Relaxed structures: MgLaGa2Al

One point defect at a time was put into MgLaGa2Al: La-on-Mg antisite; Ga vacancy; Mg-on-Ga antisite. The perfect cell has 25 atoms. Its lattice was held, and the atoms relaxed.

A neutral La-on-Mg antisite in MgLaGa2Al (I-4m2), 25-atom cell, relaxed in r2SCAN:
{"group": "I-4", "cell": {"a": 9.744, "c": 11.259}, "sites": [["Al", "2c", 0, 0.5, 0.25], ["Al", "8g", 0.1032, 0.1917, 0.7449], ["Ga", "4e", 0, 0, 0.3912], ["Ga", "8g", 0.1004, 0.7006, 0.1166], ["Ga", "8g", 0.1079, 0.7132, 0.8987], ["La", "2a", 0, 0, 0], ["La", "2d", 0, 0.5, 0.75], ["La", "8g", 0.0953, 0.6965, 0.502], ["Mg", "8g", 0.1004, 0.1975, 0.2518]]}

A neutral La-on-Mg antisite in MgLaGa2Al (I-4m2), 25-atom cell, relaxed in PBEsol:
{"group": "I-4", "cell": {"a": 9.632, "c": 11.257}, "sites": [["Al", "2c", 0, 0.5, 0.25], ["Al", "8g", 0.1026, 0.1922, 0.7455], ["Ga", "4e", 0, 0, 0.3922], ["Ga", "8g", 0.0996, 0.7007, 0.1147], ["Ga", "8g", 0.1082, 0.7138, 0.8986], ["La", "2a", 0, 0, 0], ["La", "2d", 0, 0.5, 0.75], ["La", "8g", 0.095, 0.696, 0.5028], ["Mg", "8g", 0.1001, 0.1981, 0.2526]]}

A neutral Ga vacancy in MgLaGa2Al (I-4m2), 25-atom cell, relaxed in r2SCAN:
24
Lattice="2.1788 6.5365 5.6294 -2.1788 -6.5365 5.6294 6.5365 -2.1788 -5.6294" pbc="T T T"
Al 6.533 -0.113 -2.882
Mg 4.329 -2.246 -2.829
Ga 6.514 -2.183 -1.234
La 4.353 -8.685 0.01
La 4.358 -4.358 -0.007
La 4.362 -0.031 0.01
Ga 6.536 2.179 1.044
Ga 2.19 -2.201 1.234
Ga 2.168 2.201 1.234
Ga 2.171 -6.505 1.291
Al 4.361 -2.066 2.747
Al -0.004 -2.174 2.791
Mg 2.179 0 2.809
Mg 6.565 0.067 2.8
Al 4.362 2.174 2.791
Mg 2.519 -4.335 2.944
Ga 0.174 -4.351 4.336
Ga 4.184 4.351 4.336
Ga 4.38 0.004 4.396
La 2.151 -2.141 5.694
La 2.206 2.141 5.694
Ga 0.008 -0.032 6.92
Al 2.179 0 8.454
Mg -0.34 -2.201 8.574

A neutral Ga vacancy in MgLaGa2Al (I-4m2), 25-atom cell, relaxed in PBEsol:
24
Lattice="2.1538 6.4613 5.6286 -2.1538 -6.4613 5.6286 6.4613 -2.1538 -5.6286" pbc="T T T"
Al 6.455 -0.115 -2.858
Mg 4.284 -2.241 -2.85
Ga 6.435 -2.173 -1.218
La 4.322 -8.57 0.008
La 4.308 -4.308 0.005
La 4.293 -0.045 0.008
Ga 6.461 2.154 0.93
Ga 2.17 -2.19 1.23
Ga 2.138 2.19 1.23
Ga 2.152 -6.422 1.29
Al -0.003 -2.153 2.769
Al 4.313 -2.039 2.77
Mg 2.154 0 2.81
Mg 6.485 0.087 2.779
Al 4.31 2.153 2.769
Mg 2.503 -4.285 2.991
Ga 0.15 -4.294 4.348
Ga 4.158 4.294 4.348
Ga 4.334 0.019 4.41
La 2.121 -2.104 5.693
La 2.186 2.104 5.693
Ga 0.002 -0.039 6.919
Al 2.154 0 8.457
Mg -0.349 -2.176 8.62

A neutral Mg-on-Ga antisite in MgLaGa2Al (I-4m2), 25-atom cell, relaxed in r2SCAN:
25
Lattice="2.1788 6.5365 5.6294 -2.1788 -6.5365 5.6294 6.5365 -2.1788 -5.6294" pbc="T T T"
Al 6.534 -0.059 -2.869
Mg 4.337 -2.169 -2.796
Ga 6.528 -2.178 -1.256
La 4.358 -4.358 0.014
La 0.024 0.044 0.032
La 4.333 -0.044 0.032
Ga 2.167 -6.551 1.231
Ga 2.166 -2.164 1.241
Ga 2.192 2.164 1.241
Ga 6.536 2.179 1.33
Mg 2.143 -4.359 2.747
Al 0.001 -2.183 2.833
Al 4.36 -2.12 2.761
Mg 2.179 0 2.825
Mg 6.557 -0.01 2.834
Al 4.357 2.183 2.833
Ga 0.051 -4.367 4.384
Mg 4.358 -4.358 4.417
Ga 4.366 -0.001 4.373
Ga 4.307 4.367 4.384
La 2.145 -2.146 5.644
La 2.212 2.146 5.644
Ga 0.012 0.014 6.86
Mg 0.036 -2.177 8.376
Al 2.179 0 8.437

A neutral Mg-on-Ga antisite in MgLaGa2Al (I-4m2), 25-atom cell, relaxed in PBEsol:
25
Lattice="2.1538 6.4613 5.6286 -2.1538 -6.4613 5.6286 6.4613 -2.1538 -5.6286" pbc="T T T"
Al 6.458 -0.058 -2.874
Mg 4.283 -2.142 -2.792
Ga 6.45 -2.147 -1.242
La 4.308 -4.308 0.012
La 0.027 0.045 0.033
La 4.28 -0.045 0.033
Ga 2.142 -6.476 1.218
Ga 2.142 -2.138 1.229
Ga 2.166 2.138 1.229
Ga 6.461 2.154 1.317
Mg 2.123 -4.31 2.744
Al 0.005 -2.154 2.832
Al 4.311 -2.095 2.755
Mg 2.154 0 2.828
Mg 6.486 -0.012 2.836
Al 4.303 2.154 2.832
Ga 0.058 -4.314 4.396
Mg 4.308 -4.308 4.423
Ga 4.319 -0.007 4.387
Ga 4.25 4.314 4.396
La 2.118 -2.119 5.646
La 2.19 2.119 5.646
Ga 0.012 0.015 6.847
Mg 0.031 -2.152 8.373
Al 2.154 0 8.439
